Relaxed structures: Sr2InSbO6

In Sr2InSbO6, one O atom in 24 (site 3 of 3) was replaced by S or Cl. All runs used one cell of 40 atoms, in which the atoms and the lattice relaxed.

Sr2InSbO6 (P21/c), relaxed in r2SCAN:
{"group": "P2_1/c", "cell": {"a": 5.736, "b": 5.754, "c": 9.926, "beta": 125.2}, "sites": [["In", "2a", 0, 0, 0], ["O", "4e", 0.1901, 0.0161, 0.2605], ["O", "4e", 0.2625, 0.7061, 0.0362], ["O", "4e", 0.3341, 0.2255, 0.038], ["Sb", "2d", 0.5, 0, 0.5], ["Sr", "4e", 0.2563, 0.03, 0.75]]}

Sr2InSbO6 (P21/c), relaxed in PBEsol:
{"group": "P2_1/c", "cell": {"a": 5.718, "b": 5.764, "c": 9.904, "beta": 125.17}, "sites": [["In", "2a", 0, 0, 0], ["O", "4e", 0.1827, 0.021, 0.26], ["O", "4e", 0.2615, 0.7031, 0.0395], ["O", "4e", 0.3417, 0.222, 0.0423], ["Sb", "2d", 0.5, 0, 0.5], ["Sr", "4e", 0.2579, 0.0361, 0.7498]]}

Sr2InSbO6 (P21/c), relaxed in r2SCAN+D3(BJ):
{"group": "P2_1/c", "cell": {"a": 5.719, "b": 5.734, "c": 9.896, "beta": 125.2}, "sites": [["In", "2a", 0, 0, 0], ["O", "4e", 0.1897, 0.0157, 0.2603], ["O", "4e", 0.2624, 0.7061, 0.0364], ["O", "4e", 0.3342, 0.2251, 0.038], ["Sb", "2d", 0.5, 0, 0.5], ["Sr", "4e", 0.2562, 0.0299, 0.75]]}

S substituting for O (site 3 of 3) in Sr2InSbO6 (P21/c), 1 in 24, relaxed in r2SCAN:
40
Lattice="5.886 5.9258 -0.0306 -5.7327 5.7743 -0.023 -5.7991 -0.1131 8.1242" pbc="T T T"
Sb -2.854 2.874 0.004
In 0.06 5.797 0.031
O 1.478 7.52 0.194
O 1.399 1.684 0.32
O -4.083 4.418 0.297
O 1.74 4.511 0.312
O -2.456 2.727 1.918
Sr 3.023 6.022 1.926
O -2.416 8.613 1.902
Sr 0.088 9.029 1.909
Sr 0.091 3.021 1.986
O -6.095 5.746 2.045
Sr -2.883 5.969 2.033
O -0.341 5.772 2.09
O 1.232 7.559 3.543
O -4.194 4.577 3.721
O 1.785 4.807 3.731
O -4.529 7.348 3.828
In -3.011 2.769 4.039
Sb -5.76 5.749 4.016
Sb 0.191 6.002 3.999
In -2.801 8.759 4.009
O -6.916 4.125 4.251
O -7.378 6.852 4.313
O -1.462 7.095 4.341
S -1.075 4.102 4.486
O 0.652 6.167 5.941
O -5.405 5.736 6.005
Sr -5.861 2.723 6.086
Sr -8.539 5.51 6.085
Sr -2.89 5.684 6.11
O -3.151 8.816 6.144
O -3.366 2.926 6.184
Sr -5.612 8.261 6.291
O -1.575 7.126 7.733
O -7.383 7.052 7.776
O -7.026 9.856 7.847
O -7.103 4.004 7.88
In 0.117 5.83 8.011
Sb -2.877 2.829 8.095

S substituting for O (site 3 of 3) in Sr2InSbO6 (P21/c), 1 in 24, relaxed in PBEsol:
40
Lattice="5.8572 5.9262 -0.0316 -5.7148 5.7847 -0.0228 -5.7766 -0.1087 8.1153" pbc="T T T"
Sb -2.845 2.88 0.007
In 0.053 5.803 0.034
O 1.43 7.555 0.23
O 1.358 1.711 0.34
O -4.043 4.459 0.327
O 1.757 4.543 0.349
O -2.407 2.717 1.922
Sr 2.996 6.067 1.925
O -2.372 8.591 1.902
Sr 0.09 9.079 1.901
Sr 0.098 3.072 1.991
O -6.112 5.726 2.038
Sr -2.892 6.013 2.031
O -0.391 5.727 2.085
O 1.21 7.572 3.493
O -4.155 4.604 3.698
O 1.792 4.815 3.701
O -4.532 7.378 3.782
In -3.006 2.778 4.037
Sb -5.742 5.763 4.012
Sb 0.181 6.004 3.99
In -2.799 8.766 4.002
O -6.877 4.115 4.282
O -7.376 6.855 4.334
O -1.489 7.079 4.362
S -1.052 4.081 4.505
O 0.679 6.191 5.934
O -5.352 5.765 6.004
Sr -5.853 2.701 6.084
Sr -8.5 5.481 6.07
Sr -2.873 5.647 6.097
O -3.184 8.844 6.134
O -3.391 2.989 6.174
Sr -5.603 8.244 6.293
O -7.39 7.036 7.731
O -1.603 7.104 7.696
O -7.047 3.99 7.841
O -6.969 9.844 7.819
In 0.111 5.837 7.997
Sb -2.868 2.836 8.085

S substituting for O (site 3 of 3) in Sr2InSbO6 (P21/c), 1 in 24, relaxed in r2SCAN+D3(BJ):
40
Lattice="5.8685 5.9033 -0.0322 -5.7159 5.7527 -0.0248 -5.7819 -0.115 8.0961" pbc="T T T"
Sb -2.845 2.863 0.004
In 0.06 5.776 0.03
O 1.476 7.487 0.194
O 1.397 1.673 0.319
O -4.075 4.399 0.298
O 1.731 4.491 0.314
O -2.443 2.717 1.914
Sr 3.016 5.996 1.916
O -2.407 8.58 1.893
Sr 0.087 8.993 1.898
Sr 0.093 3.009 1.979
O -6.077 5.731 2.034
Sr -2.874 5.943 2.023
O -0.346 5.749 2.081
O 1.226 7.532 3.523
O -4.179 4.559 3.703
O 1.78 4.787 3.712
O -4.516 7.322 3.817
In -3.002 2.757 4.025
Sb -5.743 5.727 4
Sb 0.189 5.978 3.984
In -2.795 8.724 3.992
O -6.896 4.106 4.231
O -7.358 6.825 4.3
O -1.461 7.066 4.33
S -1.07 4.083 4.473
O 0.655 6.144 5.919
O -5.389 5.706 5.983
Sr -5.845 2.715 6.064
Sr -8.513 5.488 6.064
Sr -2.882 5.663 6.085
O -3.144 8.782 6.119
O -3.359 2.915 6.16
Sr -5.593 8.228 6.268
O -7.358 7.024 7.745
O -1.566 7.099 7.701
O -7.008 9.823 7.815
O -7.084 3.991 7.852
In 0.116 5.805 7.979
Sb -2.869 2.816 8.066

Cl substituting for O (site 3 of 3) in Sr2InSbO6 (P21/c), 1 in 24, relaxed in r2SCAN:
40
Lattice="5.9206 5.98 -0.0351 -5.7437 5.8049 -0.0217 -5.8259 -0.127 8.1414" pbc="T T T"
Sb -2.847 2.896 0.033
In 0.061 5.839 0.069
O 1.5 7.581 0.21
O 1.398 1.725 0.284
O -4.084 4.455 0.296
O 1.768 4.567 0.306
Sr 3.08 6.067 1.917
O -2.402 8.68 1.904
Sr 0.093 9.167 1.864
O -2.418 2.765 1.968
Sr 0.128 3.053 1.978
Sr -2.927 6.039 2.018
O -0.413 5.679 2.138
O -6.08 5.766 2.056
O 1.221 7.63 3.411
O 1.738 4.808 3.71
O -4.138 4.623 3.761
O -4.562 7.425 3.854
In -3.075 2.736 4.044
Sb -5.763 5.78 4.041
Sb 0.234 6.097 3.968
In -2.781 8.798 4.021
O -6.924 4.132 4.269
O -7.418 6.893 4.326
O -1.476 7.054 4.354
Cl -1.094 4.097 4.531
O 0.67 6.199 5.909
O -5.426 5.781 6.037
Sr -5.891 2.734 6.142
Sr -8.536 5.502 6.115
O -3.378 2.976 6.162
Sr -2.922 5.723 6.16
O -3.132 8.861 6.157
Sr -5.587 8.288 6.32
O -7.394 7.092 7.792
O -1.567 7.168 7.772
O -7.029 9.926 7.809
O -7.116 4.016 7.9
In -5.786 -0.096 8.045
Sb -2.88 2.853 8.094

Cl substituting for O (site 3 of 3) in Sr2InSbO6 (P21/c), 1 in 24, relaxed in PBEsol:
40
Lattice="5.8941 5.9831 -0.0346 -5.7201 5.81 -0.0197 -5.8019 -0.1243 8.1263" pbc="T T T"
Sb -2.837 2.899 0.038
In 0.058 5.845 0.077
O 1.457 7.614 0.232
O 1.358 1.754 0.299
O -4.04 4.492 0.33
O 1.788 4.602 0.336
Sr 3.056 6.11 1.917
O -2.357 8.657 1.907
Sr 0.099 9.202 1.857
O -2.373 2.736 1.973
Sr 0.135 3.093 1.983
O -6.087 5.752 2.049
Sr -2.931 6.078 2.02
O -0.455 5.66 2.136
O 1.212 7.637 3.36
O -4.1 4.638 3.733
O 1.738 4.812 3.673
O -4.552 7.446 3.819
In -3.067 2.74 4.041
Sb -5.74 5.785 4.035
Sb 0.23 6.102 3.958
In -2.771 8.803 4.016
O -6.885 4.119 4.293
O -7.405 6.894 4.348
O -1.485 7.048 4.379
Cl -1.076 4.09 4.538
O 0.705 6.222 5.899
O -5.376 5.798 6.035
Sr -5.877 2.709 6.138
O -3.397 3.032 6.147
Sr -8.488 5.474 6.1
Sr -2.905 5.689 6.147
O -3.154 8.893 6.145
Sr -5.574 8.267 6.307
O -7.391 7.071 7.746
O -1.59 7.146 7.73
O -6.966 9.909 7.777
O -7.056 3.999 7.871
In 0.132 5.89 7.992
Sb -2.868 2.859 8.079

Cl substituting for O (site 3 of 3) in Sr2InSbO6 (P21/c), 1 in 24, relaxed in r2SCAN+D3(BJ):
40
Lattice="5.9005 5.9555 -0.0355 -5.7276 5.7844 -0.0229 -5.8072 -0.1261 8.1147" pbc="T T T"
Sb -2.838 2.885 0.034
In 0.06 5.818 0.07
O 1.491 7.549 0.213
O 1.392 1.717 0.282
O -4.073 4.44 0.295
O 1.762 4.551 0.307
Sr 3.07 6.041 1.911
O -2.395 8.648 1.896
Sr 0.09 9.132 1.854
O -2.407 2.756 1.964
Sr 0.128 3.039 1.973
O -6.061 5.753 2.046
Sr -2.919 6.015 2.009
O -0.42 5.653 2.13
O 1.215 7.599 3.389
O -4.124 4.607 3.745
O 1.732 4.786 3.695
O -4.549 7.401 3.845
In -3.067 2.725 4.031
Sb -5.746 5.759 4.027
Sb 0.23 6.071 3.954
In -2.776 8.764 4.006
O -6.904 4.115 4.249
O -7.398 6.87 4.314
O -1.476 7.027 4.343
Cl -1.092 4.081 4.519
O 0.671 6.176 5.89
O -5.412 5.752 6.018
Sr -5.874 2.727 6.12
O -3.37 2.967 6.14
Sr -8.51 5.482 6.096
Sr -2.915 5.703 6.138
O -3.125 8.827 6.136
Sr -5.571 8.257 6.298
O -1.564 7.139 7.743
O -7.372 7.065 7.765
O -7.007 9.892 7.778
O -7.093 4.003 7.874
In 0.133 5.86 7.981
Sb -2.872 2.842 8.067
